Magnetic moments of Gd2Pd2Pb (P4/mbm)

The starting structure is Crystallography Open Database 1532874.

VASP relaxed the atoms and the lattice in PBE+U, with PBE PAW potentials (Pd, Gd, Pb_d), a 520 eV cutoff, Gaussian smearing of 0.1 eV, U = 6 eV on Gd f and 3×3×7 k-points along the computed cell's own vectors. The spins are collinear and spin–orbit coupling is left out, so no moment has an orbital part. An atom's moment is the part within a sphere round it, so the atoms' moments needn't add up to the cell's. In a test, a search of spin orders like the one below ended with antiparallel spins for three in four known antiferromagnets, and with parallel ones for seven in eight ferromagnets.

Computing times, on virtual CPUs of a shared Intel Xeon server
Method | k-points | Work | Runs | Total CPU time
PBE+U (VASP) | 3×3×7 | 1 cell of 10 atoms, relaxed | 9 | 22 h
A total includes any relaxation, mostly from another method's geometry, and further runs for band edges, spin states, other properties or references, whose cells and meshes can differ.

The PBE+U formation energy is against the pure elements, each relaxed by the same method, and has no fitted corrections. In a test on known compounds, such values lay typically 0.05 eV per atom from measured enthalpies, and over 0.18 in one case of ten. It doesn't show whether the crystal is stable against other compounds.

Net spin moment of the 10-atom cell: PBE+U gives 29.32 μB
Formation energy: PBE+U gives −0.788 eV/atom
Volume: PBE+U gives 23.53 Å³ per atom

In PBE+U the state given has parallel spins, and no gap or one of under 0.1 eV. Its spins started with sizes of 7 μB on Gd. The crystal was first relaxed from a start with parallel spins, and two other patterns of signs were then tried at that geometry. The first state is the one given. The nearest other had antiparallel spins that cancel, and lay 5 meV per atom of Gd above it. So small a difference leaves the true order open. The relaxation kept the symmetry of the atoms and their starting spins. Any distortions of under 0.02 Å were then averaged out.

The crystal is tetragonal (P4/mbm). Its 10-atom cell in extended XYZ format, in Å:
10
Lattice="7.96 0 0 0 7.96 0 0 0 3.7135" pbc="T T T"
Pd 2.988 6.968 0
Pd 0.992 2.988 0
Pd 4.972 0.992 0
Pd 6.968 4.972 0
Gd 1.372 5.352 1.857
Gd 2.608 1.372 1.857
Gd 6.588 2.608 1.857
Gd 5.352 6.588 1.857
Pb 0 0 0
Pb 3.98 3.98 0

Spin moments in μB, in the same order of atoms:
PBE+U: 0.01 0.01 0.01 0.01 6.95 6.95 6.95 6.95 −0.01 −0.01

The measured lattice constant a is 7.7829 Å (Melnyk et al., 2004; one of 2 reports), while PBE+U gives 7.960 Å. The measured lattice constant c is 3.7207 Å (Melnyk et al., 2004; one of 2 reports), while PBE+U gives 3.713 Å.